Relaxed structures: SnSi4Ge5

In SnSi4Ge5, every Si atom was replaced by V or Pb. Each began in the structure of SnSi4Ge5, and the atoms and the lattice relaxed within its symmetry.

SnSi4Ge5 (Imm2), relaxed in PBEsol (GPAW):
{"group": "Imm2", "cell": {"a": 3.999, "b": 20.016, "c": 5.661}, "sites": [["Ge", "2a", 0, 0, 0.7874], ["Ge", "4d", 0, 0.1996, 0.7418], ["Ge", "4d", 0, 0.3915, 0.7404], ["Si", "4d", 0, 0.1037, 0.0006], ["Si", "4d", 0, 0.2963, 0.9985], ["Sn", "2b", 0, 0.5, 0]]}

SnSi4Ge5 (Imm2), relaxed in SCAN (VASP):
{"group": "Imm2", "cell": {"a": 3.994, "b": 19.997, "c": 5.658}, "sites": [["Ge", "2a", 0, 0, 0.2113], ["Ge", "4d", 0, 0.1997, 0.2581], ["Ge", "4d", 0, 0.3913, 0.2602], ["Si", "4d", 0, 0.1037, 0.9994], ["Si", "4d", 0, 0.2963, 0.0018], ["Sn", "2b", 0, 0.5, 0.9996]]}

SnPb4Ge5 (Imm2), relaxed in SCAN (VASP):
{"group": "Imm2", "cell": {"a": 4.451, "b": 22.225, "c": 6.302}, "sites": [["Ge", "2a", 0, 0, 0.2612], ["Ge", "4d", 0, 0.2001, 0.2473], ["Ge", "4d", 0, 0.4027, 0.2475], ["Pb", "4d", 0, 0.0988, 0], ["Pb", "4d", 0, 0.3013, 0.9999], ["Sn", "2b", 0, 0.5, 0.9994]]}

SnV4Ge5 (Imm2), held on the lattice of SnSi4Ge5, spin-polarized, relaxed in PBEsol (GPAW) (doubtful):
{"group": "Imm2", "cell": {"a": 4.001, "b": 20.015, "c": 5.659}, "sites": [["Ge", "2a", 0, 0, 0.9824], ["Ge", "4d", 0, 0.176, 0.4448], ["Ge", "4d", 0, 0.4083, 0.2069], ["Sn", "2b", 0, 0.5, 0.8396], ["V", "4d", 0, 0.1569, 0.8872], ["V", "4d", 0, 0.27, 0.1751]]}
